Crystal record: Li5Ni2O2F5 (I4/mmm)

The starting structure is Materials Project mp-765310.

Method
VASP relaxed the atoms and the lattice in PBE+U, with PBE PAW potentials (Li_sv, O, F, Ni_pv), a 520 eV cutoff, Gaussian smearing of 0.05 eV, U = 6.2 eV on Ni d and 8×4×8 k-points along the computed cell's own vectors. r2SCAN was run once at that geometry, with no U, from the same starting spins. The spins are collinear and spin–orbit coupling is left out, so no moment has an orbital part. An atom's moment is the part within a sphere round it, so the atoms' moments needn't add up to the cell's. In a test, such moments on V to Ni lay typically 0.2 to 0.4 μB from measured ordered moments. In a test, a search of spin orders like the one below ended with antiparallel spins for three in four known antiferromagnets, and with parallel ones for seven in eight ferromagnets.

Computing times, on virtual CPUs of a shared server
Method | k-points | Work | Runs | Total CPU time
PBE+U (VASP) | 8×4×8 | 1 cell of 28 atoms, relaxed | 8 | 15 h
r2SCAN (VASP) | 8×4×8 | 1 cell of 28 atoms, fixed geometry | 1 | 8.4 h
A total includes any relaxation, mostly from another method's geometry, and further runs for band edges, spin states, other properties or references, whose cells and meshes can differ.

The PBE+U formation energy is against the pure elements, each relaxed by the same method but with no U on Ni. It includes the fitted corrections of Wang et al. (2021) that the Materials Project uses: −0.687 eV for each O, −0.462 eV for each F and −2.541 eV for each Ni. In a test on known compounds, such values lay typically 0.05 eV per atom from measured enthalpies, and over 0.18 in one case of ten. It doesn't show whether the crystal is stable against other compounds.

Structure
The crystal is tetragonal (I4/mmm). Its 28-atom cell in fractional coordinates:
a, b, c = 2.923, 5.847, 14.509 Å; α, β, γ = 95.78°, 84.22°, 90°
Li 0 0 0
Li 0.8597 0.0702 0.2807
Li 0.1403 0.4298 0.7193
Li 0.4309 0.2845 0.1381
Li 0.5691 0.2155 0.8619
Li 0 0.5 0
Li 0.8597 0.5702 0.2807
Li 0.1403 0.9298 0.7193
Li 0.4309 0.7845 0.1381
Li 0.5691 0.7155 0.8619
O 0.2124 0.3938 0.5751
O 0.7876 0.1062 0.4249
O 0.2124 0.8938 0.5751
O 0.7876 0.6062 0.4249
F 0.5 0.25 0
F 0.3617 0.3191 0.2765
F 0.6383 0.1809 0.7235
F 0.9305 0.0347 0.139
F 0.0695 0.4653 0.861
F 0.5 0.75 0
F 0.3617 0.8191 0.2765
F 0.6383 0.6809 0.7235
F 0.9305 0.5347 0.139
F 0.0695 0.9653 0.861
Ni 0.7139 0.1431 0.5722
Ni 0.2861 0.3569 0.4278
Ni 0.7139 0.6431 0.5722
Ni 0.2861 0.8569 0.4278

Spin moments in μB, in the same order of atoms:
PBE+U: 0.00 0.00 0.00 0.00 0.00 0.00 0.00 0.00 0.00 0.00 0.04 0.04 −0.04 −0.04 0.00 0.02 0.02 0.00 0.00 0.00 −0.02 −0.02 0.00 0.00 1.75 1.75 −1.75 −1.75
r2SCAN: 0.00 0.00 0.00 0.00 0.00 0.00 0.00 0.00 0.00 0.00 0.06 0.06 −0.06 −0.06 0.00 0.02 0.02 0.00 0.00 0.00 −0.02 −0.02 0.00 0.00 1.61 1.61 −1.61 −1.61

Results
Property | Method and value
Net spin moment of the 28-atom cell | PBE+U gives 0.00 μB, r2SCAN gives 0.00 μB
Formation energy | PBE+U gives −2.611 eV/atom
Volume | PBE+U gives 8.77 Å³ per atom

In PBE+U the state given has antiparallel spins that cancel, and a gap at the computed k-points. Its spins started with sizes of 3 μB on Ni. The cell was doubled to hold this order. The crystal was first relaxed from a start with parallel spins, and two other patterns of signs were then tried at that geometry. The lower lay 55 meV per atom of Ni below the first state, so it was relaxed in its turn and is the one given. The first had parallel spins, with a net moment of 8.00 μB for this cell. An order that wasn't tried may lie lower. The relaxation kept the symmetry of the atoms and their starting spins. Any distortions of under 0.02 Å were then averaged out.